Crystal record: Hf2Zr2TiO10 (R-3m)

The starting structure is that of ZrO2 (Fm-3m), with 2/5 of the Zr replaced by Hf and 1/5 of the Zr replaced by Ti in one ordered arrangement.

Structure relaxed by PBEsol in a DFT program. Also run on that structure: the hybrid HSE06. Relaxed separately: the machine-learned potential SevenNet-l3i5.

Computing times, on virtual CPUs of a shared Intel Xeon (Granite Rapids) server
Method | k-points | One run
PBEsol | 8×8×8 | 62 s on 4 CPUs
r2SCAN+rVV10 | 8×8×8 | 5.3 min on 1 CPU
HSE06 | 4×4×4 | 3.8 min on 4 CPUs
SevenNet-l3i5 | n/a | 1.4 s on 1 CPU
One run is the wall time to compute the 15-atom cell from scratch, at fixed geometry with those k-points, plus any analysis of its bands, orbitals and charges, which differs between methods.

A machine-learned potential finds that this structure, once disturbed, distorts and gains at least 43 meV per atom.

Property | Method and value
Band gap (eV) | PBEsol gives 2.02, HSE06 gives 3.61
Formation energy (eV/atom) | PBEsol gives −3.353, SevenNet-l3i5 gives −3.240
Volume per atom (Å³) | PBEsol gives 10.43, SevenNet-l3i5 gives 10.80
Bulk modulus (GPa) | SevenNet-l3i5 gives 241
Harmonic-mean electron mass (m_e) | PBEsol gives 2.965
Harmonic-mean hole mass (m_e) | PBEsol gives 0.86

In PBEsol the gap is indirect; the valence edge is mainly O p; the conduction edge is mainly Ti d.

At 0 K, SevenNet-l3i5 finds it unstable, with imaginary vibration at the zone centre (down to 165i cm⁻¹).

{"space_group": "R-3m (No. 166, hexagonal axes)", "abc_angstrom": [3.551, 3.551, 42.992], "angles": [90, 90, 120], "sites": [["O", "6c", 0, 0, 0.4532], ["O", "6c", 0, 0, 0.1528], ["O", "6c", 0, 0, 0.2474], ["O", "6c", 0, 0, 0.0517], ["O", "6c", 0, 0, 0.3503], ["Ti", "3b", 0, 0, 0.5], ["Zr", "6c", 0, 0, 0.299], ["Hf", "6c", 0, 0, 0.1031]]}

Hf has 8 O at 2.14 to 2.21 Å; Zr has 8 O at 2.18 to 2.22 Å; Ti has 8 O at 2.01 to 2.14 Å.